Crystal record: Li2VSbO6 (P4/m)

Li2VSbO6 was modelled from Li2TaNbO6 (P4/m; itself made from LiTaO3 by substitution) by replacing Nb by Sb, then replacing Ta by V.

Method
VASP relaxed the cell in PBE, with PBE PAW potentials (Li_sv, O, V_sv, Sb), a 520 eV cutoff, Gaussian smearing of 0.02 eV. A copy was also relaxed with the machine-learned potential PET-OMat-S.

Computing times, on virtual CPUs of a shared server
Method | k-points | One run
PBE (VASP) | 5×5×7 | 2.7 min on 1 CPU
PET-OMat-S | n/a | under 1 s on 1 CPU
One run is the wall time to compute the 10-atom cell from scratch, at fixed geometry with those k-points, plus any analysis of its bands, orbitals and charges, which differs between methods.

A machine-learned potential finds that this structure, once disturbed, distorts and gains at least 123 meV per atom.

Structure
The crystal is tetragonal (P4/m). Its primitive cell in JSON:
{"lattice_angstrom": [[5.2573, 0.0, 0.0], [0.0, 5.2573, 0.0], [0.0, 0.0, 3.8376]], "species": ["Li", "Li", "O", "O", "O", "O", "O", "O", "Sb", "V"], "fractional": [[0.5, 0.0, 0.5], [0.0, 0.5, 0.5], [0.0, 0.0, 0.5], [0.6845, 0.1694, 0.0], [0.1694, 0.3155, 0.0], [0.5, 0.5, 0.5], [0.8306, 0.6845, 0.0], [0.3155, 0.8306, 0.0], [0.5, 0.5, 0.0], [0.0, 0.0, 0.0]]}

Properties
Property | PBE | PET-OMat-S
Band gap (eV) | 0.54 | n/a
Formation energy (eV/atom) | −1.817 | n/a
Volume per atom (Å³) | 10.61 | 10.68
Bulk modulus (GPa) | n/a | 152
Harmonic-mean electron mass (m_e) | 0.384 | n/a
Harmonic-mean hole mass (m_e) | 1.63 | n/a

In PBE the gap is indirect; the valence edge is mainly O p; the conduction edge is mainly V d and Sb s.

Stability
At 0 K, PET-OMat-S finds it unstable, with imaginary vibration at the zone centre (down to 452i cm⁻¹).